Relaxed structures: Ta4GaP

In Ta4GaP, one Ga atom in 4 was replaced by Al, Zn or Pb. All runs used one cell of 24 atoms, in which the atoms and the lattice relaxed.

Ta4GaP (P4/mcc), relaxed in r2SCAN (VASP):
{"group": "P4/mcc", "cell": {"a": 6.141, "c": 5.126}, "sites": [["Ga", "2a", 0, 0, 0.25], ["P", "2c", 0.5, 0.5, 0.25], ["Ta", "8m", 0.1732, 0.3485, 0]]}

Ta4GaP (P4/mcc), relaxed in PBEsol (VASP):
{"group": "P4/mcc", "cell": {"a": 6.107, "c": 5.102}, "sites": [["Ga", "2a", 0, 0, 0.25], ["P", "2c", 0.5, 0.5, 0.25], ["Ta", "8m", 0.1726, 0.3486, 0]]}

Al substituting for Ga in Ta4GaP (P4/mcc), 1 in 4, relaxed in r2SCAN (VASP):
{"group": "I422", "cell": {"a": 8.695, "c": 10.249}, "sites": [["Al", "2b", 0, 0, 0.5], ["Ga", "2a", 0, 0, 0], ["Ga", "4e", 0, 0, 0.2514], ["P", "4c", 0, 0.5, 0], ["P", "4d", 0, 0.5, 0.25], ["Ta", "16k", 0.0873, 0.2609, 0.125], ["Ta", "16k", 0.0883, 0.2614, 0.6247]]}

Al substituting for Ga in Ta4GaP (P4/mcc), 1 in 4, relaxed in PBEsol (VASP):
{"group": "I422", "cell": {"a": 8.649, "c": 10.201}, "sites": [["Al", "2b", 0, 0, 0.5], ["Ga", "2a", 0, 0, 0], ["Ga", "4e", 0, 0, 0.2513], ["P", "4c", 0, 0.5, 0], ["P", "4d", 0, 0.5, 0.25], ["Ta", "16k", 0.0876, 0.2606, 0.125], ["Ta", "16k", 0.0888, 0.2612, 0.6248]]}

Zn substituting for Ga in Ta4GaP (P4/mcc), 1 in 4, relaxed in r2SCAN (VASP):
{"group": "I422", "cell": {"a": 8.68, "c": 10.243}, "sites": [["Ga", "2a", 0, 0, 0], ["Ga", "4e", 0, 0, 0.2524], ["P", "4c", 0, 0.5, 0], ["P", "4d", 0, 0.5, 0.25], ["Ta", "16k", 0.0879, 0.2606, 0.1253], ["Ta", "16k", 0.0885, 0.2606, 0.6245], ["Zn", "2b", 0, 0, 0.5]]}

Zn substituting for Ga in Ta4GaP (P4/mcc), 1 in 4, relaxed in PBEsol (VASP):
{"group": "I422", "cell": {"a": 8.631, "c": 10.196}, "sites": [["Ga", "2a", 0, 0, 0], ["Ga", "4e", 0, 0, 0.2524], ["P", "4c", 0, 0.5, 0], ["P", "4d", 0, 0.5, 0.25], ["Ta", "16k", 0.0882, 0.2602, 0.1253], ["Ta", "16k", 0.0888, 0.2601, 0.6244], ["Zn", "2b", 0, 0, 0.5]]}

Pb substituting for Ga in Ta4GaP (P4/mcc), 1 in 4, relaxed in r2SCAN (VASP):
{"group": "I422", "cell": {"a": 8.756, "c": 10.358}, "sites": [["Ga", "2a", 0, 0, 0], ["Ga", "4e", 0, 0, 0.2419], ["P", "4c", 0, 0.5, 0], ["P", "4d", 0, 0.5, 0.25], ["Pb", "2b", 0, 0, 0.5], ["Ta", "16k", 0.0882, 0.2626, 0.1247], ["Ta", "16k", 0.0901, 0.2681, 0.6289]]}

Pb substituting for Ga in Ta4GaP (P4/mcc), 1 in 4, relaxed in PBEsol (VASP):
{"group": "I422", "cell": {"a": 8.71, "c": 10.305}, "sites": [["Ga", "2a", 0, 0, 0], ["Ga", "4e", 0, 0, 0.2421], ["P", "4c", 0, 0.5, 0], ["P", "4d", 0, 0.5, 0.25], ["Pb", "2b", 0, 0, 0.5], ["Ta", "16k", 0.0886, 0.2624, 0.1246], ["Ta", "16k", 0.0904, 0.2677, 0.629]]}
